Relaxed structures: AlV

Biaxial strain was applied to AlV in the (0001) plane. Positive strain is tensile. The atoms and the rest of the lattice relaxed, so that the only stress is the imposed one.

AlV (P-6m2), -0.75% biaxial strain in the (0001) plane, relaxed in PBEsol (VASP):
{"group": "P-6m2", "cell": {"a": 2.71, "c": 4.389}, "sites": [["Al", "1b", 0, 0, 0.5], ["V", "1e", "2/3", "1/3", 0]]}

AlV (P-6m2), +0.75% biaxial strain in the (0001) plane, relaxed in PBEsol (VASP):
{"group": "P-6m2", "cell": {"a": 2.751, "c": 4.363}, "sites": [["Al", "1b", 0, 0, 0.5], ["V", "1e", "2/3", "1/3", 0]]}

AlV (P-6m2), +1.5% biaxial strain in the (0001) plane, other dimensions held, relaxed in PBEsol (VASP):
{"group": "P-6m2", "cell": {"a": 2.771, "c": 4.377}, "sites": [["Al", "1b", 0, 0, 0.5], ["V", "1e", "2/3", "1/3", 0]]}
